Relaxed structures: Mg3Y2Co2

In Mg3Y2Co2, every Y atom was replaced by Sc, Nd, Gd or Er. Each began in the structure of Mg3Y2Co2, and the atoms and the lattice relaxed within its symmetry.

Mg3Y2Co2 (C2/m), relaxed in PBEsol (VASP):
{"group": "C2/m", "cell": {"a": 10.002, "b": 4.106, "c": 6.913, "beta": 98.78}, "sites": [["Co", "4i", 0.0752, 0, 0.6322], ["Mg", "2a", 0, 0, 0], ["Mg", "4i", 0.1816, 0.5, 0.854], ["Y", "4i", 0.1289, 0.5, 0.3689]]}

Mg3Y2Co2 (C2/m), relaxed in vdW-DF2 (SIESTA):
{"group": "C2/m", "cell": {"a": 10.194, "b": 4.187, "c": 7.052, "beta": 98.69}, "sites": [["Co", "4i", 0.0773, 0, 0.6354], ["Mg", "2a", 0, 0, 0], ["Mg", "4i", 0.1827, 0.5, 0.8574], ["Y", "4i", 0.1287, 0.5, 0.3648]]}

Mg3Sc2Co2 (C2/m), relaxed in vdW-DF2 (SIESTA):
{"group": "C2/m", "cell": {"a": 9.757, "b": 4.019, "c": 6.838, "beta": 97.62}, "sites": [["Co", "4i", 0.085, 0, 0.6307], ["Mg", "2a", 0, 0, 0], ["Mg", "4i", 0.1879, 0.5, 0.852], ["Sc", "4i", 0.1319, 0.5, 0.3817]]}

Mg3Sc2Co2 (C2/m), held on the lattice of Mg3Y2Co2, relaxed in PBEsol (VASP):
{"group": "C2/m", "cell": {"a": 10.002, "b": 4.106, "c": 6.913, "beta": 98.78}, "sites": [["Co", "4i", 0.0815, 0, 0.6224], ["Mg", "2a", 0, 0, 0], ["Mg", "4i", 0.1849, 0.5, 0.8428], ["Sc", "4i", 0.1322, 0.5, 0.3916]]}
